Monoclinic NaMnSn2F11 from first principles

The starting structure is that of NaPdZr2F11 (C2/m), with Pd replaced by Mn, and Zr replaced by Sn.

VASP relaxed the atoms and the lattice in PBE+U, with PBE PAW potentials (F, Na_pv, Mn_pv, Sn_d), a 520 eV cutoff, Gaussian smearing of 0.05 eV, U = 3.9 eV on Mn d and 4×4×3 k-points along the computed cell's own vectors. r2SCAN was run once at that geometry, with no U, from the same starting spins. The spins are collinear and spin–orbit coupling is left out, so no moment has an orbital part. An atom's moment is the part within a sphere round it, so the atoms' moments needn't add up to the cell's. In a test, such moments on V to Ni lay typically 0.2 to 0.4 μB from measured ordered moments.

Computing times, on virtual CPUs of a shared server
Method | k-points | Work | Runs | Total CPU time
PBE+U (VASP) | 4×4×3 | 1 cell of 15 atoms, relaxed | 2 | 25 min
r2SCAN (VASP) | 4×4×3 | 1 cell of 15 atoms, fixed geometry | 1 | 57 min
A total includes any relaxation, mostly from another method's geometry, and further runs for band edges, spin states, other properties or references, whose cells and meshes can differ.

The PBE+U formation energy is against the pure elements, each relaxed by the same method but with no U on Mn. It includes the fitted corrections of Wang et al. (2021) that the Materials Project uses: −0.462 eV for each F and −1.668 eV for each Mn. In a test on known compounds, such values lay typically 0.05 eV per atom from measured enthalpies, and over 0.18 in one case of ten. It doesn't show whether the crystal is stable against other compounds.

The crystal is monoclinic, C2/m (No. 12), with a = 9.255 Å, b = 6.847 Å, c = 7.854 Å, β = 115.8°. These and the sites are of the conventional cell, and the computed one has 15 atoms.

Element | Site | Position | Spin moment in PBE+U (μB) | Spin moment in r2SCAN (μB)
F | 8j | 0.0127, 0.2082, 0.3043 | 0.01 | 0.02
F | 2d | 0, 1/2, 1/2 | 0.00 | 0.00
F | 4g | 0, 0.3299, 0 | 0.00 | 0.00
F | 4i | 0.2587, 0, 0.6516 | 0.01 | 0.02
F | 4i | 0.2690, 0, 0.1127 | 0.00 | 0.00
Na | 2a | 0, 0, 0 | 0.00 | 0.00
Mn | 2c | 0, 0, 1/2 | 4.68 | 4.63
Sn | 4i | 0.5030, 0, 0.2332 | 0.02 | 0.02

Property | Method and value
Net spin moment of the 15-atom cell | PBE+U gives 5.00 μB, r2SCAN gives 5.00 μB
Formation energy | PBE+U gives −2.894 eV/atom
Volume | PBE+U gives 14.93 Å³ per atom

In PBE+U the state given has parallel spins, and a gap at the computed k-points. Its spins started with sizes of 5 μB on Mn. The crystal was relaxed from a start with parallel spins. No other order was tried, so the true one is left open. The relaxation kept the symmetry of the atoms and their starting spins. Any distortions of under 0.02 Å were then averaged out.